Crystal record: WPd2Cd (R-3m)

This crystal was derived from VPd2Au (P4/mmm) by relaxing it anew from a structure of space group R-3m, then replacing V by W, then replacing Au by Cd.

Method
We optimised the atoms and lattice with plane-wave r2SCAN in our DFT code, keeping the symmetry. We then ran RPA@r2SCAN (VASP) on the result. For comparison we relaxed it with PBEsol (our DFT code) and the machine-learned potential PET-OMAD-S.

Computing times, on virtual CPUs of a shared Intel Xeon server
Method | k-points | One run
r2SCAN (our DFT code) | 16×16×16 | 3.2 min on 1 CPU
r2SCAN (VASP) | 16×16×16 | not given
PBEsol (our DFT code) | 16×16×16 | 1.9 min on 1 CPU
OFR2 (VASP) | 16×16×16 | not given
RPA@r2SCAN (VASP) | n/a | not given
PET-OMAD-S | n/a | under 1 s on 1 CPU
PBEsol+DMFT (w2dynamics) | 14×14×14 | not given
One run is the wall time to compute the 4-atom cell from scratch, at fixed geometry with those k-points, plus any analysis of its bands, orbitals and charges, which differs between methods. The RPA's time for a cell covers about twenty starts of its program, on the primitive cell and several k-meshes, which count as one run. DMFT's k-points and times are for primitive cells, which can have fewer atoms, and one run covers its bands and all the iterations of its loop.

The RPA's numerical error is about 5 meV per atom in a crystal with a clear gap and 15 in one without, or at times three times that, so it doesn't resolve smaller differences. The density of states is a broadened average over interpolated bands, and can be 20% or more from the value at the Fermi level itself. The k-mesh alone can make changes of about 3% in the density of states, so its trend here is hardly resolved.

Structure
data_WPd2Cd
_symmetry_space_group_name_H-M 'R-3m'
_symmetry_Int_Tables_number 166
_cell_length_a 2.847
_cell_length_b 2.847
_cell_length_c 27.447
_cell_angle_alpha 90
_cell_angle_beta 90
_cell_angle_gamma 120
loop_
_atom_site_label
_atom_site_fract_x
_atom_site_fract_y
_atom_site_fract_z
W1 0 0 0
Pd1 0 0 0.2532
Cd1 0 0 0.5

Stability
At 0 K, PET-OMAD-S finds no imaginary vibration in a supercell of 64 atoms.

Properties
Formation energy (eV/atom): r2SCAN gives −0.015, PBEsol gives −0.056, RPA@r2SCAN gives −0.033, PET-OMAD-S gives −0.051
Volume per atom (Å³): r2SCAN gives 16.05, PBEsol gives 15.73, PET-OMAD-S gives 15.79
Bulk modulus (GPa): PBEsol gives 186, PET-OMAD-S gives 177
Density of states within 0.4 eV of E_F (states/eV per atom): r2SCAN gives 0.71, PBEsol gives 0.74

It has no band gap in r2SCAN, and the states at the Fermi level are mainly W d and Pd d. Dynamical mean-field theory (PBEsol+DMFT in w2dynamics; U = 5.1 eV and J = 0.7 eV on Pd d) describes the paramagnet at 600 K. Such results depend on U and J. The paramagnet is a Fermi liquid. It has a mass enhancement of 1.0 and no large unscreened d moment.